Relaxed structures: HfSnSi2O8

The amount of In in HfSnSi2O8 was varied, by putting it in place of one Si atom (site 1 of 2) in cells of 48 and 24 atoms. In each cell the atoms and the lattice relaxed.

In substituting for Si (site 1 of 2) in HfSnSi2O8 (I-4m2), 12.5% In, spin-polarized, relaxed in r2SCAN (VASP):
{"group": "I-42m", "cell": {"a": 9.286, "c": 12.265}, "sites": [["Hf", "8i", 0.2481, 0.2481, 0.6348], ["In", "2a", 0, 0, 0], ["O", "8i", 0.0933, 0.0933, 0.5878], ["O", "8i", 0.1007, 0.1007, 0.1188], ["O", "8i", 0.1582, 0.1582, 0.7859], ["O", "8i", 0.1589, 0.1589, 0.2983], ["O", "16j", 0.0875, 0.4023, 0.6622], ["O", "16j", 0.1504, 0.3347, 0.9716], ["Si", "2b", 0, 0, 0.5], ["Si", "4d", 0, 0.5, 0.25], ["Si", "8i", 0.2463, 0.2463, 0.8816], ["Sn", "4c", 0, 0.5, 0], ["Sn", "4e", 0, 0, 0.2578]]}

In substituting for Si (site 1 of 2) in HfSnSi2O8 (I-4m2), 12.5% In, spin-polarized, relaxed in PBE (VASP):
{"group": "I-42m", "cell": {"a": 9.412, "c": 12.348}, "sites": [["Hf", "8i", 0.2489, 0.2489, 0.6355], ["In", "2a", 0, 0, 0], ["O", "8i", 0.0931, 0.0931, 0.5883], ["O", "8i", 0.1006, 0.1006, 0.1191], ["O", "8i", 0.1588, 0.1588, 0.7856], ["O", "8i", 0.1605, 0.1605, 0.2975], ["O", "16j", 0.0874, 0.4025, 0.6622], ["O", "16j", 0.1513, 0.3337, 0.9728], ["Si", "2b", 0, 0, 0.5], ["Si", "4d", 0, 0.5, 0.25], ["Si", "8i", 0.2459, 0.2459, 0.882], ["Sn", "4c", 0, 0.5, 0], ["Sn", "4e", 0, 0, 0.2575]]}

In substituting for Si (site 1 of 2) in HfSnSi2O8 (I-4m2), 25% In, spin-polarized, relaxed in r2SCAN (VASP):
{"group": "P-4m2", "cell": {"a": 6.623, "c": 6.272}, "sites": [["Hf", "2g", 0, 0.5, 0.3009], ["In", "1b", 0.5, 0.5, 0], ["O", "4j", 0, 0.1851, 0.3305], ["O", "4j", 0, 0.3143, 0.9523], ["O", "4k", 0.1793, 0.5, 0.6012], ["O", "4k", 0.2993, 0.5, 0.2364], ["Si", "1d", 0, 0, 0.5], ["Si", "2g", 0, 0.5, 0.7798], ["Sn", "1a", 0, 0, 0], ["Sn", "1c", 0.5, 0.5, 0.5]]}

In substituting for Si (site 1 of 2) in HfSnSi2O8 (I-4m2), 25% In, spin-polarized, relaxed in PBE (VASP):
{"group": "P-4m2", "cell": {"a": 6.712, "c": 6.314}, "sites": [["Hf", "2g", 0, 0.5, 0.3012], ["In", "1b", 0.5, 0.5, 0], ["O", "4j", 0, 0.1851, 0.3306], ["O", "4j", 0, 0.3164, 0.9549], ["O", "4k", 0.1776, 0.5, 0.6004], ["O", "4k", 0.2991, 0.5, 0.237], ["Si", "1d", 0, 0, 0.5], ["Si", "2g", 0, 0.5, 0.7803], ["Sn", "1a", 0, 0, 0], ["Sn", "1c", 0.5, 0.5, 0.5]]}
